Relaxed structures: Ca3Al2O6

In Ca3Al2O6 at 6 GPa, every Ca atom was replaced by Sr or Cd. Each began in the structure of Ca3Al2O6, and the atoms and the lattice relaxed at 6 GPa within its symmetry.

Ca3Al2O6 (I4/mmm), at 6 GPa, relaxed in HSE06 (our DFT code) (doubtful: the result may have an error that comes from the set-up or the analysis):
{"group": "I4/mmm", "cell": {"a": 3.612, "c": 18.638}, "sites": [["Al", "4e", 0, 0, 0.3977], ["Ca", "2a", 0, 0, 0], ["Ca", "4e", 0, 0, 0.1828], ["O", "4e", 0, 0, 0.3027], ["O", "8g", 0, 0.5, 0.0828]]}

Ca3Al2O6 (I4/mmm), at 6 GPa, relaxed in vdW-DF3-opt2 (Quantum ESPRESSO) (doubtful: the result may have an error that comes from the set-up or the analysis):
{"group": "I4/mmm", "cell": {"a": 3.627, "c": 18.597}, "sites": [["Al", "4e", 0, 0, 0.3983], ["Ca", "2a", 0, 0, 0], ["Ca", "4e", 0, 0, 0.1827], ["O", "4e", 0, 0, 0.3023], ["O", "8g", 0, 0.5, 0.0824]]}

Ca3Al2O6 (I4/mmm), at 6 GPa, relaxed in BLYP (VASP) (doubtful: the result may have an error that comes from the set-up or the analysis):
{"group": "I4/mmm", "cell": {"a": 3.669, "c": 18.96}, "sites": [["Al", "4e", 0, 0, 0.3975], ["Ca", "2a", 0, 0, 0], ["Ca", "4e", 0, 0, 0.1835], ["O", "4e", 0, 0, 0.3027], ["O", "8g", 0, 0.5, 0.0831]]}

Ca3Al2O6 (I4/mmm), at 6 GPa, relaxed in PBEsol0 (our DFT code) (doubtful: the result may have an error that comes from the set-up or the analysis):
{"group": "I4/mmm", "cell": {"a": 3.588, "c": 18.468}, "sites": [["Al", "4e", 0, 0, 0.398], ["Ca", "2a", 0, 0, 0], ["Ca", "4e", 0, 0, 0.1826], ["O", "4e", 0, 0, 0.3026], ["O", "8g", 0, 0.5, 0.0826]]}

Sr3Al2O6 (I4/mmm), at 6 GPa, relaxed in HSE06 (our DFT code) (doubtful: the result may have an error that comes from the set-up or the analysis):
{"group": "I4/mmm", "cell": {"a": 3.697, "c": 19.837}, "sites": [["Al", "4e", 0, 0, 0.3961], ["O", "4e", 0, 0, 0.3063], ["O", "8g", 0, 0.5, 0.0854], ["Sr", "2a", 0, 0, 0], ["Sr", "4e", 0, 0, 0.1827]]}

Sr3Al2O6 (I4/mmm), at 6 GPa, relaxed in PBEsol (our DFT code) (doubtful: the result may have an error that comes from the set-up or the analysis):
{"group": "I4/mmm", "cell": {"a": 3.695, "c": 19.703}, "sites": [["Al", "4e", 0, 0, 0.3966], ["O", "4e", 0, 0, 0.3057], ["O", "8g", 0, 0.5, 0.0852], ["Sr", "2a", 0, 0, 0], ["Sr", "4e", 0, 0, 0.1827]]}

Sr3Al2O6 (I4/mmm), at 6 GPa, relaxed in r2SCAN (our DFT code) (doubtful: the result may have an error that comes from the set-up or the analysis):
{"group": "I4/mmm", "cell": {"a": 3.703, "c": 19.855}, "sites": [["Al", "4e", 0, 0, 0.3964], ["O", "4e", 0, 0, 0.3064], ["O", "8g", 0, 0.5, 0.0855], ["Sr", "2a", 0, 0, 0], ["Sr", "4e", 0, 0, 0.1829]]}

Sr3Al2O6 (I4/mmm), at 6 GPa, relaxed in vdW-DF3-opt2 (Quantum ESPRESSO) (doubtful: the result may have an error that comes from the set-up or the analysis):
{"group": "I4/mmm", "cell": {"a": 3.714, "c": 19.807}, "sites": [["Al", "4e", 0, 0, 0.3967], ["O", "4e", 0, 0, 0.3058], ["O", "8g", 0, 0.5, 0.0851], ["Sr", "2a", 0, 0, 0], ["Sr", "4e", 0, 0, 0.1829]]}

Sr3Al2O6 (I4/mmm), at 6 GPa, relaxed in BLYP (VASP) (doubtful: the result may have an error that comes from the set-up or the analysis):
{"group": "I4/mmm", "cell": {"a": 3.763, "c": 20.22}, "sites": [["Al", "4e", 0, 0, 0.396], ["O", "4e", 0, 0, 0.3065], ["O", "8g", 0, 0.5, 0.0856], ["Sr", "2a", 0, 0, 0], ["Sr", "4e", 0, 0, 0.1833]]}

Sr3Al2O6 (I4/mmm), at 6 GPa, relaxed in PBEsol0 (our DFT code) (doubtful: the result may have an error that comes from the set-up or the analysis):
{"group": "I4/mmm", "cell": {"a": 3.672, "c": 19.655}, "sites": [["Al", "4e", 0, 0, 0.3964], ["O", "4e", 0, 0, 0.306], ["O", "8g", 0, 0.5, 0.0853], ["Sr", "2a", 0, 0, 0], ["Sr", "4e", 0, 0, 0.1827]]}

Cd3Al2O6 (I4/mmm), at 6 GPa, relaxed in HSE06 (our DFT code) (doubtful: two programs disagree under PBEsol):
{"group": "I4/mmm", "cell": {"a": 3.6, "c": 18.514}, "sites": [["Al", "4e", 0, 0, 0.3968], ["Cd", "2a", 0, 0, 0], ["Cd", "4e", 0, 0, 0.1847], ["O", "4e", 0, 0, 0.3009], ["O", "8g", 0, 0.5, 0.0832]]}

Cd3Al2O6 (I4/mmm), at 6 GPa, relaxed in PBEsol (our DFT code) (doubtful: two programs disagree under PBEsol):
{"group": "I4/mmm", "cell": {"a": 3.602, "c": 18.467}, "sites": [["Al", "4e", 0, 0, 0.397], ["Cd", "2a", 0, 0, 0], ["Cd", "4e", 0, 0, 0.1845], ["O", "4e", 0, 0, 0.3004], ["O", "8g", 0, 0.5, 0.0828]]}

Cd3Al2O6 (I4/mmm), at 6 GPa, relaxed in r2SCAN (our DFT code) (doubtful: two programs disagree under PBEsol):
{"group": "I4/mmm", "cell": {"a": 3.601, "c": 18.529}, "sites": [["Al", "4e", 0, 0, 0.3971], ["Cd", "2a", 0, 0, 0], ["Cd", "4e", 0, 0, 0.1847], ["O", "4e", 0, 0, 0.3011], ["O", "8g", 0, 0.5, 0.0832]]}

Cd3Al2O6 (I4/mmm), at 6 GPa, relaxed in vdW-DF3-opt2 (Quantum ESPRESSO) (doubtful: the result may have an error that comes from the set-up or the analysis):
{"group": "I4/mmm", "cell": {"a": 3.621, "c": 18.672}, "sites": [["Al", "4e", 0, 0, 0.3971], ["Cd", "2a", 0, 0, 0], ["Cd", "4e", 0, 0, 0.1849], ["O", "4e", 0, 0, 0.3009], ["O", "8g", 0, 0.5, 0.0829]]}

Cd3Al2O6 (I4/mmm), at 6 GPa, relaxed in BLYP (VASP) (doubtful: the result may have an error that comes from the set-up or the analysis):
{"group": "I4/mmm", "cell": {"a": 3.665, "c": 19.119}, "sites": [["Al", "4e", 0, 0, 0.3967], ["Cd", "2a", 0, 0, 0], ["Cd", "4e", 0, 0, 0.1861], ["O", "4e", 0, 0, 0.302], ["O", "8g", 0, 0.5, 0.0835]]}
